Crystal record: BaSr2ZrSn2O9 (P3m1)

This crystal was built from Ba3TiSn2O9 (P-3m1) by replacing 66.7% of the Ba by Sr in an ordered pattern, then replacing Ti by Zr.

Method
r2SCAN: meta-GGA DFT (our DFT code), gave the structure
G0W0@r2SCAN: many-body GW (VASP), at the r2SCAN geometry

Computing times, on virtual CPUs of a shared AMD EPYC server
Method | k-points | One run
r2SCAN (our DFT code) | 7×7×5 | 2.3 min on 1 CPU
SCAN (VASP) | 7×7×5 | not given
mTASK (VASP) | 7×7×5 | not given
HSE06 (our DFT code) | 7×7×5 | 1.8 min on 8 CPUs
G0W0@r2SCAN (VASP) | 3×3×2 | not given
evGW0@r2SCAN (VASP) | 2×2×2 | not given
G0W0+BSE (VASP) | 5×5×3 | not given
One run is the wall time to compute the 15-atom cell from scratch, at fixed geometry with those k-points, plus any analysis of its bands, orbitals and charges, which differs between methods. The time of a method with +BSE in its name includes its semilocal bands and screening, but not the run whose gap it borrows.

A machine-learned potential finds that this structure, once disturbed, distorts and gains at least 9 meV per atom. The G0W0@r2SCAN gap is rough, as its basis and k-mesh aren't fully converged.

Properties
Property | Method and value
Band gap (eV) | r2SCAN gives 3.81, G0W0@r2SCAN gives 5.14
Formation energy (eV/atom) | r2SCAN gives −2.842
Volume per atom (Å³) | r2SCAN gives 13.90
Harmonic-mean electron mass (m_e) | r2SCAN gives 0.352

In r2SCAN the gap is indirect; the valence edge is mainly O p; the conduction edge is mainly Sn s and O s. The self-consistent evGW0@r2SCAN in the program VASP gives a band gap of 5.30 eV. Excitons were added by the Bethe-Salpeter equation (G0W0+BSE, in VASP), on PBEsol bands moved rigidly to the gap of G0W0@r2SCAN. The equation's k-mesh and limited bands can put its refractive index 5% off, or 10% near the absorption edge. Too narrow a borrowed gap puts the excitons too low by as much, and an index too high. In G0W0+BSE, the mean refractive index at 589 nm is 2.06.

Stability
At 0 K, r2SCAN finds it unstable, with imaginary vibration at the zone centre (down to 104i cm⁻¹).

Structure
The crystal is trigonal (P3m1). Its primitive cell in POSCAR format:
BaSr2ZrSn2O9
1.0
5.8148 0 0
-2.9074 5.0358 0
0 0 7.1185
O Zr Sn Sr Ba
9 1 2 2 1
Direct
0.5024 0.0048 0.9949
0.9952 0.4976 0.9949
0.5024 0.4976 0.9949
0.1664 0.8336 0.6719
0.8326 0.1674 0.3303
0.1664 0.3328 0.6719
0.8326 0.6653 0.3303
0.6672 0.8336 0.6719
0.3347 0.1674 0.3303
0 0 0.5005
0.3333 0.6667 0.8344
0.6667 0.3333 0.1662
0 0 0.9957
0.6667 0.3333 0.6803
0.3333 0.6667 0.3314